Crystal record: SrFe4Sb12 (Im-3)

The starting structure is Materials Project mp-1188542.

VASP relaxed the atoms and the lattice in PBE, with PBE PAW potentials (Fe_pv, Sr_sv, Sb), a 520 eV cutoff, Gaussian smearing of 0.1 eV and 4×4×4 k-points along the computed cell's own vectors. The spins are collinear and spin–orbit coupling is left out, so no moment has an orbital part. An atom's moment is the part within a sphere round it, so the atoms' moments needn't add up to the cell's. In a test, such moments on V to Ni lay typically 0.2 to 0.4 μB from measured ordered moments. In a test, a search of spin orders like the one below ended with antiparallel spins for three in four known antiferromagnets, and with parallel ones for seven in eight ferromagnets.

Computing times, on virtual CPUs of a shared Intel Xeon server
Method | k-points | Work | Runs | Total CPU time
PBE (VASP) | 4×4×4 | 1 cell of 17 atoms, relaxed | 4 | 1.7 h
A total includes any relaxation, mostly from another method's geometry, and further runs for band edges, spin states, other properties or references, whose cells and meshes can differ.

The PBE formation energy is against the pure elements, each relaxed by the same method, and has no fitted corrections. In a test on known compounds, such values lay typically 0.05 eV per atom from measured enthalpies, and over 0.18 in one case of ten. It doesn't show whether the crystal is stable against other compounds.

Net spin moment of the 17-atom cell: PBE gives 1.97 μB
Formation energy: PBE gives −0.174 eV/atom
Volume: PBE gives 23.05 Å³ per atom

In PBE the state given has parallel spins, and no gap or one of under 0.1 eV. Its spins started with sizes of 3 μB on Fe. The crystal was first relaxed from a start with parallel spins, and two other patterns of signs were then tried at that geometry. The first state is the one given. The nearest other had antiparallel spins that cancel, and lay 16 meV per atom of Fe above it. An order that wasn't tried may lie lower. The relaxation kept the symmetry of the atoms and their starting spins. Any distortions of under 0.02 Å were then averaged out.

The crystal is cubic, Im-3 (No. 204), with a = 9.219 Å. These and the sites are of the conventional cell, and the computed one has 17 atoms.

Element | Site | Position | Spin moment in PBE (μB)
Fe | 8c | 1/4, 1/4, 1/4 | 0.60
Sr | 2a | 0, 0, 0 | −0.02
Sb | 24g | 0, 0.1628, 0.3361 | −0.02

The measured lattice constant a is 9.177 Å (Matsuoka et al., 2004; the middle of 4 reports), while PBE gives 9.219 Å.